Relaxed structures: Pb4S3Te

In Pb4S3Te, every Pb atom was replaced by Ge, Cd or Sn. Each began in the structure of Pb4S3Te, and the atoms and the lattice relaxed within its symmetry.

Pb4S3Te (C2/c), relaxed in PBEsol (VASP):
{"group": "C2/c", "cell": {"a": 8.496, "b": 17.143, "c": 7.38, "beta": 125.03}, "sites": [["Pb", "8f", 0.2405, 0.0576, 0.7498], ["Pb", "8f", 0.2493, 0.1817, 0.2267], ["S", "4e", 0, 0.0679, 0.25], ["S", "4e", 0, 0.1867, 0.75], ["S", "4e", 0, 0.4448, 0.75], ["Te", "4e", 0, 0.3119, 0.25]]}

Sn4S3Te (C2/c), held on the lattice of Pb4S3Te, relaxed in PBEsol (VASP):
{"group": "C2/c", "cell": {"a": 8.497, "b": 17.143, "c": 7.38, "beta": 125.04}, "sites": [["S", "4e", 0, 0.0649, 0.25], ["S", "4e", 0, 0.3297, 0.25], ["S", "4e", 0, 0.4265, 0.75], ["Sn", "8f", 0.2384, 0.3267, 0.727], ["Sn", "8f", 0.2445, 0.4371, 0.2626], ["Te", "4e", 0, 0.1845, 0.75]]}
